Relaxed structures: FeNi2Te4

Biaxial strain was applied to FeNi2Te4 in the (001) plane. Positive strain is tensile. The atoms and the rest of the lattice relaxed, so that the only stress is the imposed one.

FeNi2Te4 (C2/m), relaxed in r2SCAN+rVV10:
{"group": "C2/m", "cell": {"a": 12.399, "b": 3.882, "c": 6.606, "beta": 120.18}, "sites": [["Fe", "2a", 0, 0, 0], ["Ni", "4i", 0.2395, 0.5, 0.7229], ["Te", "4i", 0.1194, 0, 0.4532], ["Te", "4i", 0.127, 0.5, 0.9679]]}

FeNi2Te4 (C2/m), +1% biaxial strain in the (001) plane, relaxed in r2SCAN:
{"group": "C2/m", "cell": {"a": 12.605, "b": 3.937, "c": 6.609, "beta": 120.39}, "sites": [["Fe", "2a", 0, 0, 0], ["Ni", "4i", 0.2405, 0.5, 0.7228], ["Te", "4i", 0.1217, 0, 0.4546], ["Te", "4i", 0.1262, 0.5, 0.967]]}

FeNi2Te4 (C2/m), +1% biaxial strain in the (001) plane, relaxed in PBEsol:
{"group": "C2/m", "cell": {"a": 12.365, "b": 3.906, "c": 6.557, "beta": 121.0}, "sites": [["Fe", "2a", 0, 0, 0], ["Ni", "4i", 0.2418, 0.5, 0.7275], ["Te", "4i", 0.1192, 0, 0.4566], ["Te", "4i", 0.1267, 0.5, 0.9685]]}

FeNi2Te4 (C2/m), +1% biaxial strain in the (001) plane, relaxed in r2SCAN+rVV10:
{"group": "C2/m", "cell": {"a": 12.524, "b": 3.921, "c": 6.579, "beta": 120.46}, "sites": [["Fe", "2a", 0, 0, 0], ["Ni", "4i", 0.2404, 0.5, 0.7235], ["Te", "4i", 0.1207, 0, 0.455], ["Te", "4i", 0.1262, 0.5, 0.9669]]}

FeNi2Te4 (C2/m), +2% biaxial strain in the (001) plane, relaxed in r2SCAN:
{"group": "C2/m", "cell": {"a": 12.73, "b": 3.976, "c": 6.586, "beta": 120.7}, "sites": [["Fe", "2a", 0, 0, 0], ["Ni", "4i", 0.2413, 0.5, 0.7234], ["Te", "4i", 0.1233, 0, 0.4562], ["Te", "4i", 0.1254, 0.5, 0.9659]]}

FeNi2Te4 (C2/m), +2% biaxial strain in the (001) plane, relaxed in PBEsol:
{"group": "C2/m", "cell": {"a": 12.488, "b": 3.945, "c": 6.526, "beta": 121.27}, "sites": [["Fe", "2a", 0, 0, 0], ["Ni", "4i", 0.243, 0.5, 0.7286], ["Te", "4i", 0.1205, 0, 0.4589], ["Te", "4i", 0.1257, 0.5, 0.9675]]}

FeNi2Te4 (C2/m), +2% biaxial strain in the (001) plane, relaxed in r2SCAN+rVV10:
{"group": "C2/m", "cell": {"a": 12.648, "b": 3.96, "c": 6.553, "beta": 120.74}, "sites": [["Fe", "2a", 0, 0, 0], ["Ni", "4i", 0.2413, 0.5, 0.7241], ["Te", "4i", 0.1223, 0, 0.4568], ["Te", "4i", 0.1254, 0.5, 0.9657]]}

FeNi2Te4 (C2/m), +3% biaxial strain in the (001) plane, relaxed in r2SCAN:
{"group": "C2/m", "cell": {"a": 12.798, "b": 4.015, "c": 6.563, "beta": 120.56}, "sites": [["Fe", "2a", 0, 0, 0], ["Ni", "4i", 0.242, 0.5, 0.7598], ["Te", "4i", 0.1245, 0.5, 0.2847], ["Te", "4i", 0.1251, 0, 0.7923]]}

FeNi2Te4 (C2/m), +3% biaxial strain in the (001) plane, relaxed in PBEsol:
{"group": "C2/m", "cell": {"a": 12.504, "b": 3.984, "c": 6.496, "beta": 120.75}, "sites": [["Fe", "2a", 0, 0, 0], ["Ni", "4i", 0.2442, 0.5, 0.7587], ["Te", "4i", 0.122, 0, 0.7828], ["Te", "4i", 0.1247, 0.5, 0.2834]]}

FeNi2Te4 (C2/m), +3% biaxial strain in the (001) plane, relaxed in r2SCAN+rVV10:
{"group": "C2/m", "cell": {"a": 12.716, "b": 3.999, "c": 6.528, "beta": 120.6}, "sites": [["Fe", "2a", 0, 0, 0], ["Ni", "4i", 0.2422, 0.5, 0.7593], ["Te", "4i", 0.124, 0, 0.7894], ["Te", "4i", 0.1245, 0.5, 0.2847]]}

FeNi2Te4 (C2/m), +3% biaxial strain in the (001) plane, relaxed in HSE06:
{"group": "C2/m", "cell": {"a": 12.809, "b": 3.989, "c": 6.525, "beta": 120.36}, "sites": [["Fe", "2a", 0, 0, 0], ["Ni", "4i", 0.2403, 0.5, 0.7584], ["Te", "4i", 0.1227, 0.5, 0.2889], ["Te", "4i", 0.128, 0, 0.7999]]}

FeNi2Te4 (C2/m), +3% biaxial strain in the (001) plane, other dimensions held, spin-polarized, relaxed in r2SCAN:
{"group": "C2/m", "cell": {"a": 12.854, "b": 4.015, "c": 6.687, "beta": 120.87}, "sites": [["Fe", "2a", 0, 0, 0], ["Ni", "4i", 0.2448, 0.5, 0.7322], ["Te", "4i", 0.126, 0, 0.4641], ["Te", "4i", 0.1328, 0.5, 0.9667]]}

FeNi2Te4 (C2/m), +3% biaxial strain in the (001) plane, other dimensions held, spin-polarized, relaxed in PBEsol:
{"group": "C2/m", "cell": {"a": 12.61, "b": 3.984, "c": 6.641, "beta": 121.47}, "sites": [["Fe", "2a", 0, 0, 0], ["Ni", "4i", 0.2437, 0.5, 0.7291], ["Te", "4i", 0.1226, 0, 0.459], ["Te", "4i", 0.1273, 0.5, 0.9677]]}

FeNi2Te4 (C2/m), +3% biaxial strain in the (001) plane, other dimensions held, spin-polarized, relaxed in r2SCAN+rVV10:
{"group": "C2/m", "cell": {"a": 12.771, "b": 3.999, "c": 6.657, "beta": 120.93}, "sites": [["Fe", "2a", 0, 0, 0], ["Ni", "4i", 0.2448, 0.5, 0.7316], ["Te", "4i", 0.1251, 0, 0.4642], ["Te", "4i", 0.1326, 0.5, 0.9663]]}
